Trigonal CdBe6S7 from first principles

This crystal was derived from CdZn6S7 (R3m; itself made from ZnS by substitution) by replacing Zn by Be.

How was it computed?
The DFT code relaxed the cell in r2SCAN, with the DFT code's soft PAW datasets, plane waves to 500 eV, Gaussian smearing of 0.02 eV. That geometry also served for the hybrid HSE06. A copy was also relaxed with PBEsol.

Computing times, on virtual CPUs of a shared AMD EPYC server
Method | k-points | One run
r2SCAN | 8×8×8 | 2.5 min on 1 CPU
PBEsol | 8×8×8 | 63 s on 1 CPU
r2SCAN+rVV10 | 8×8×8 | 80 s on 1 CPU
HSE06 | 5×5×5 | 47 s on 4 CPUs
DD-RSH-CAM | 5×5×5 | 1.7 min on 4 CPUs
One run is the wall time to compute the 14-atom cell from scratch, at fixed geometry with those k-points, plus any analysis of its bands, orbitals and charges, which differs between methods. One run of DD-RSH-CAM leaves out the run for its permittivity.

The formation energy's elemental references include the S8 molecule.

Where are the atoms?
The crystal is trigonal (R3m). Its primitive cell in extended XYZ format, in Å:
14
Lattice="1.7598 0 3.0481 1.7598 0 -3.0481 -1.7598 20.555 1.016" pbc="T T T"
S 0 2.632 0
S 1.76 5.414 1.016
S 1.76 8.201 -1.016
S 0 10.988 0
S 1.76 13.775 1.016
S 0 16.564 2.032
S 0 19.33 0
Be 1.76 3.316 1.016
Be 1.76 6.106 -1.016
Be 0 8.893 0
Be 1.76 11.68 1.016
Be 0 14.467 2.032
Be 0 17.248 0
Cd 0 0.134 0

Be has 4 S at 2.08 to 2.15 Å; Cd has 4 S at 2.44 to 2.50 Å.

What is known of its stability?
At 0 K, r2SCAN finds no imaginary vibration at the zone centre.

What does the calculation predict?
Property | Method and value
Band gap (eV) | r2SCAN gives 2.11, HSE06 gives 2.61, PBEsol gives 1.49
Formation energy (eV/atom) | r2SCAN gives −1.110, PBEsol gives −0.979
Volume per atom (Å³) | r2SCAN gives 15.75, PBEsol gives 15.42
Mean static permittivity | r2SCAN gives 7.7, PBEsol gives 7.9
Bulk modulus (GPa) | PBEsol gives 88
Harmonic-mean electron mass (m_e) | r2SCAN gives 0.423, PBEsol gives 0.398

In r2SCAN the gap is indirect; the valence edge is mainly S p.